Relaxed structures: TaWMoP3

A uniaxial stress strained TaWMoP3 along [0001]. Positive strain is tensile. The atoms and the rest of the lattice relaxed, so that the only stress is the imposed one.

TaWMoP3 (P3m1), +1.5% uniaxial strain along [0001], relaxed in LDA (GPAW):
{"group": "P3m1", "cell": {"a": 3.197, "c": 9.775}, "sites": [["Mo", "1a", 0, 0, 0.3296], ["P", "1b", "1/3", "2/3", 0.1671], ["P", "1b", "1/3", "2/3", 0.4938], ["P", "1b", "1/3", "2/3", 0.8393], ["Ta", "1a", 0, 0, 0.6661], ["W", "1a", 0, 0, 0.0041]]}

TaWMoP3 (P3m1), +3% uniaxial strain along [0001], relaxed in LDA (GPAW):
{"group": "P3m1", "cell": {"a": 3.18, "c": 9.919}, "sites": [["Mo", "1a", 0, 0, 0.3296], ["P", "1b", "1/3", "2/3", 0.167], ["P", "1b", "1/3", "2/3", 0.4937], ["P", "1b", "1/3", "2/3", 0.8396], ["Ta", "1a", 0, 0, 0.6661], ["W", "1a", 0, 0, 0.0041]]}

TaWMoP3 (P3m1), +4.5% uniaxial strain along [0001], relaxed in LDA (GPAW):
{"group": "P3m1", "cell": {"a": 3.164, "c": 10.063}, "sites": [["Mo", "1a", 0, 0, 0.3297], ["P", "1b", "1/3", "2/3", 0.1668], ["P", "1b", "1/3", "2/3", 0.4935], ["P", "1b", "1/3", "2/3", 0.8398], ["Ta", "1a", 0, 0, 0.6662], ["W", "1a", 0, 0, 0.004]]}

TaWMoP3 (P3m1), +4.5% uniaxial strain along [0001], other dimensions held, relaxed in LDA (GPAW):
{"group": "P3m1", "cell": {"a": 3.214, "c": 10.063}, "sites": [["Mo", "1a", 0, 0, 0.3294], ["P", "1b", "1/3", "2/3", 0.1666], ["P", "1b", "1/3", "2/3", 0.4936], ["P", "1b", "1/3", "2/3", 0.8401], ["Ta", "1a", 0, 0, 0.6661], ["W", "1a", 0, 0, 0.0042]]}
